Trigonal Nb2Ta2SSe7 from first principles

This crystal was modelled from Hf2Ta2SSe7 (P3m1; itself made from HfSe2 by substitution) by replacing Hf by Nb.

Structure relaxed by r2SCAN+D3(BJ) in the program VASP. Also run on that structure: the hybrid HSE06+D3(BJ) (VASP). Relaxed separately: rev-vdW-DF2 (VASP).

Computing times, on virtual CPUs of a shared Intel Xeon server
Method | k-points | One run
r2SCAN+D3(BJ) (VASP) | 11×11×2 | 2.8 min on 6 CPUs
rev-vdW-DF2 (VASP) | 11×11×2 | 2.3 min on 16 CPUs
OFR2 (VASP) | 11×11×2 | 2.8 min on 4 CPUs
HSE06+D3(BJ) (VASP) | 10×10×2 | 33 min on 16 CPUs
One run is the wall time to compute the 12-atom cell from scratch, at fixed geometry with those k-points, plus any analysis of its bands, orbitals and charges, which differs between methods. HSE06+D3(BJ) (VASP) takes its exact exchange from every second k-point along each axis.

The formation energy's elemental references include the S8 molecule. HSE06+D3(BJ) tends to make a metal's bands too wide and its moments too large, so a GGA is often nearer to measurement. The density of states is a broadened average over interpolated bands, and can be 20% or more from the value at the Fermi level itself.

The crystal is trigonal (P3m1). Its primitive cell in extended XYZ format, in Å:
12
Lattice="3.468 0 0 -1.734 3.0034 0 0 0 24.9247" pbc="T T T"
S 0 0 23.346
Se 0 0 4.557
Se 1.734 1.001 1.534
Se 0 0 10.821
Se 1.734 1.001 7.86
Se 0 0 17.121
Se 1.734 1.001 14.125
Se 1.734 1.001 20.401
Nb 0 2.002 6.21
Nb 0 2.002 12.472
Ta 0 2.002 24.805
Ta 0 2.002 18.76

Formation energy (eV/atom): r2SCAN+D3(BJ) gives −0.970, rev-vdW-DF2 gives −0.867
Volume per atom (Å³): r2SCAN+D3(BJ) gives 21.63, rev-vdW-DF2 gives 21.37
Density of states within 0.4 eV of E_F (states/eV per atom): r2SCAN+D3(BJ) gives 0.50, HSE06+D3(BJ) gives 0.41, rev-vdW-DF2 gives 0.51

It has no band gap in r2SCAN+D3(BJ), and the states at the Fermi level are mainly Nb d and Ta d. It has none in HSE06+D3(BJ) either.